Computed properties of YTlGeI6 (P312)

YTlGeI6 was derived from YTlGeBr6 (P312) by replacing Br by I.

Method
Our DFT code relaxed the cell in r2SCAN, with our DFT code's soft PAW datasets, plane waves to 500 eV, Gaussian smearing of 0.02 eV. A copy was also relaxed with the hybrid HSE06 (VASP) and PBEsol (our DFT code).

Computing times, on virtual CPUs of a shared AMD EPYC server
Method | k-points | One run
r2SCAN (our DFT code) | 5×5×4 | 1.7 min on 1 CPU
PBEsol (our DFT code) | 5×5×4 | 69 s on 1 CPU
r2SCAN+SOC (our DFT code) | 5×5×4 | 1.9 min on 4 CPUs
mBEEF (VASP) | 5×5×4 | not given
SOGGA11-X (VASP) | 3×3×3 | not given
HSE06 (VASP) | 3×3×3 | not given
One run is the wall time to compute the 9-atom cell from scratch, at fixed geometry with those k-points, plus any analysis of its bands, orbitals and charges, which differs between methods. Semilocal runs correct the energies, forces and stresses of SOGGA11-X (VASP) and HSE06 (VASP) for a coarse k-mesh, and a single run's time leaves them out.

Spin-orbit coupling is left out of the properties listed below, though the crystal holds I and Tl. The formation energy's elemental references include the I2 molecule. The HSE06 k-mesh is coarse, which can put its gap about 0.05 eV off.

Structure
Trigonal, P312 (No. 149), with a = 7.762 Å, c = 7.567 Å
Ge 1f (2/3, 1/3, 1/2)
I 6l (0.3667, 0.0027, 0.270)
Y 1d (1/3, 2/3, 1/2)
Tl 1a (0, 0, 0)

Properties
Property | Method and value
Band gap (eV) | r2SCAN gives 2.95, HSE06 gives 3.45, PBEsol gives 2.53
Formation energy (eV/atom) | r2SCAN gives −1.153, HSE06 gives −1.077, PBEsol gives −1.067
Volume per atom (Å³) | r2SCAN gives 43.87, HSE06 gives 44.86, PBEsol gives 41.34
Bulk modulus (GPa) | PBEsol gives 15
Harmonic-mean electron mass (m_e) | r2SCAN gives 0.802, HSE06 gives 0.734, PBEsol gives 0.716

In r2SCAN the gap is indirect; the valence edge is mainly I p. SOGGA11-X typically makes a semiconductor's gap 1.6 eV too wide. The hybrid SOGGA11-X in the program VASP disagrees on the band gap, giving 5.00 eV. r2SCAN+SOC in our DFT code disagrees on the harmonic-mean electron mass, giving 1.008 m_e.

Stability
At 0 K, r2SCAN finds a vibration that is very soft or unstable, though local-orbital LDA in the program CP2K finds no imaginary vibration at the zone centre.